Relaxed structures: V2WMoS8

Biaxial strain was applied to V2WMoS8 in the (010) plane. Positive strain is tensile. Indices refer to the conventional cell of the ordered crystal (Pmm2). The atoms and the rest of the lattice relaxed, so that the only stress is the imposed one.

V2WMoS8 (Pmm2), -1.6% biaxial strain in the (010) plane, relaxed in PBE+D3(BJ) (VASP):
{"group": "Pmm2", "cell": {"a": 3.094, "b": 11.849, "c": 5.371}, "sites": [["Mo", "1b", 0, 0.5, 0.3362], ["S", "2g", 0, 0.1291, 0.3232], ["S", "2g", 0, 0.372, 0.6766], ["S", "2h", 0.5, 0.1305, 0.8375], ["S", "2h", 0.5, 0.3695, 0.1628], ["V", "1c", 0.5, 0, 0.1672], ["V", "1d", 0.5, 0.5, 0.8355], ["W", "1a", 0, 0, 0.661]]}

V2WMoS8 (Pmm2), -0.8% biaxial strain in the (010) plane, relaxed in PBE+D3(BJ) (VASP):
{"group": "Pmm2", "cell": {"a": 3.12, "b": 11.822, "c": 5.414}, "sites": [["Mo", "1b", 0, 0.5, 0.3368], ["S", "2g", 0, 0.1287, 0.3231], ["S", "2g", 0, 0.3724, 0.6767], ["S", "2h", 0.5, 0.1299, 0.8372], ["S", "2h", 0.5, 0.3701, 0.1631], ["V", "1c", 0.5, 0, 0.1675], ["V", "1d", 0.5, 0.5, 0.8352], ["W", "1a", 0, 0, 0.6604]]}

V2WMoS8 (Pmm2), +0.8% biaxial strain in the (010) plane, relaxed in PBE+D3(BJ) (VASP):
{"group": "Pmm2", "cell": {"a": 3.17, "b": 11.751, "c": 5.502}, "sites": [["Mo", "1b", 0, 0.5, 0.337], ["S", "2g", 0, 0.1279, 0.3238], ["S", "2g", 0, 0.3731, 0.6763], ["S", "2h", 0.5, 0.1292, 0.8368], ["S", "2h", 0.5, 0.371, 0.1633], ["V", "1c", 0.5, 0, 0.1674], ["V", "1d", 0.5, 0.5, 0.8347], ["W", "1a", 0, 0, 0.6608]]}

V2WMoS8 (Pmm2), +1.6% biaxial strain in the (010) plane, relaxed in PBE+D3(BJ) (VASP):
{"group": "Pmm2", "cell": {"a": 3.195, "b": 11.699, "c": 5.545}, "sites": [["Mo", "1b", 0, 0.5, 0.336], ["S", "2g", 0, 0.1277, 0.3252], ["S", "2g", 0, 0.3733, 0.675], ["S", "2h", 0.5, 0.1291, 0.8375], ["S", "2h", 0.5, 0.3712, 0.1624], ["V", "1c", 0.5, 0, 0.1682], ["V", "1d", 0.5, 0.5, 0.8335], ["W", "1a", 0, 0, 0.6622]]}

V2WMoS8 (Pmm2), +1.6% biaxial strain in the (010) plane, other dimensions held, relaxed in PBE+D3(BJ) (VASP):
{"group": "Pmm2", "cell": {"a": 3.195, "b": 11.795, "c": 5.545}, "sites": [["Mo", "1b", 0, 0.5, 0.3359], ["S", "2g", 0, 0.1268, 0.3253], ["S", "2g", 0, 0.3742, 0.675], ["S", "2h", 0.5, 0.1282, 0.8375], ["S", "2h", 0.5, 0.3721, 0.1623], ["V", "1c", 0.5, 0, 0.1683], ["V", "1d", 0.5, 0.5, 0.8334], ["W", "1a", 0, 0, 0.6622]]}
